Relaxed structures: BiMnO3

The crystal structure of BiMnO3 was changed from R3m to P4mm, R3c or R-3m. The composition was held, and the atoms and the lattice relaxed within each structure's symmetry.

BiMnO3 (R3m), spin-polarized, unstable to distortion according to a learned potential, relaxed in rev-vdW-DF2 (VASP):
{"group": "R3m", "cell": {"a": 5.559, "c": 7.03}, "sites": [["Bi", "3a", 0, 0, 0.5178], ["Mn", "3a", 0, 0, 0.9458], ["O", "9b", 0.0147, 0.5074, 0.4212]]}

BiMnO3 (R3m), spin-polarized, unstable to distortion according to a learned potential, relaxed in r2SCAN+rVV10 (VASP):
{"group": "R3m", "cell": {"a": 5.539, "c": 7.004}, "sites": [["Bi", "3a", 0, 0, 0.5199], ["Mn", "3a", 0, 0, 0.945], ["O", "9b", 0.0156, 0.5078, 0.4207]]}

BiMnO3 (P4mm), spin-polarized, unstable to distortion according to a learned potential, relaxed in rev-vdW-DF2 (VASP):
{"group": "P4mm", "cell": {"a": 3.883, "c": 4.031}, "sites": [["Bi", "1b", 0.5, 0.5, 0.0094], ["Mn", "1a", 0, 0, 0.4188], ["O", "1a", 0, 0, 0.8952], ["O", "2c", 0, 0.5, 0.3593]]}

BiMnO3 (R3c), spin-polarized, relaxed in rev-vdW-DF2 (VASP):
{"group": "R3c", "cell": {"a": 5.562, "c": 13.668}, "sites": [["Bi", "6a", 0, 0, 0.4924], ["Mn", "6a", 0, 0, 0.2169], ["O", "18b", 0.1067, 0.3481, 0.2892]]}

BiMnO3 (Pm-3m), spin-polarized, unstable to distortion according to a learned potential, relaxed in rev-vdW-DF2 (VASP):
{"group": "Pm-3m", "cell": {"a": 3.874}, "sites": [["Bi", "1a", 0, 0, 0], ["Mn", "1b", 0.5, 0.5, 0.5], ["O", "3c", 0, 0.5, 0.5]]}
